Crystal record: Pb2SSe (Cm)

The starting structure is that of PbS (Cmc2_1), with 1/2 of the S replaced by Se in one ordered arrangement.

Method
The geometry is from r2SCAN (VASP, 450 eV cutoff) under symmetry constraints. Values from PBE (GPAW) follow a separate relaxation.

Computing times, on virtual CPUs of a shared server
Method | k-points | One run
r2SCAN (VASP) | 6×6×3 | not given
r2SCAN (GPAW) | 6×6×3 | 56 min on 8 CPUs
PBE (GPAW) | 6×6×3 | 9 min on 8 CPUs
revTPSS (VASP) | 6×6×3 | not given
HSE06@PBE (GPAW) | 4×4×2 | 13 min on 8 CPUs
One run is the wall time to compute the 12-atom cell from scratch, at fixed geometry with those k-points, plus any analysis of its bands, orbitals and charges, which differs between methods.

Spin-orbit coupling is left out of the properties listed below, though the crystal holds Pb. The formation energy's elemental references include the S8 molecule. In PBE, the valence edge lies off the points of symmetry and was only roughly located, which at times puts the hole mass 10% or more off.

Structure
data_Pb2SSe
_symmetry_space_group_name_H-M 'Cm'
_symmetry_Int_Tables_number 8
_cell_length_a 16.973
_cell_length_b 4.193
_cell_length_c 10.578
_cell_angle_alpha 90
_cell_angle_beta 111.47
_cell_angle_gamma 90
loop_
_atom_site_label
_atom_site_fract_x
_atom_site_fract_y
_atom_site_fract_z
S1 0.6622 0 0.0037
S2 0.0472 0 0.2891
S3 0.7124 0 0.6136
Se1 0.3839 0 0.9573
Se2 0.3216 0 0.3437
Se3 0.9901 0 0.6769
Pb1 0.8377 0 0.1589
Pb2 0.0123 0 0.005
Pb3 0.507 0 0.4929
Pb4 0.6686 0 0.3308
Pb5 0.1733 0 0.8308
Pb6 0.3339 0 0.6558

Stability
The polar vibrations of monochalcogenides of Ge, Sn or Pb are sensitive to the pseudopotential, the basis and, with a narrow gap or none, the k-mesh. Under one functional, two programs can differ on them by tens of cm⁻¹, and even on whether the cell is stable, so a difference between methods needn't come from the functional. At 0 K, local-orbital PBE in the program CP2K finds no imaginary vibration at the zone centre, though the machine-learned potential PET-OMAD-S finds a vibration that is very soft or unstable.

Properties
Property | Method and value
Band gap (eV) | r2SCAN gives 0.70, PBE gives 0.40
Formation energy (eV/atom) | r2SCAN gives −0.621, PBE gives −0.503
Volume per atom (Å³) | r2SCAN gives 29.19, PBE gives 29.67
Harmonic-mean hole mass (m_e) | PBE gives 0.40

In r2SCAN the gap is indirect; the valence edge is mainly Se p, S p and Pb s; the conduction edge is mainly Pb p. RevTPSS in the program VASP disagrees on the band gap, giving 0.02 eV.

Experiment
A sample of this composition has been made, with a cell that fits Fm-3m (Safrani et al., 2015).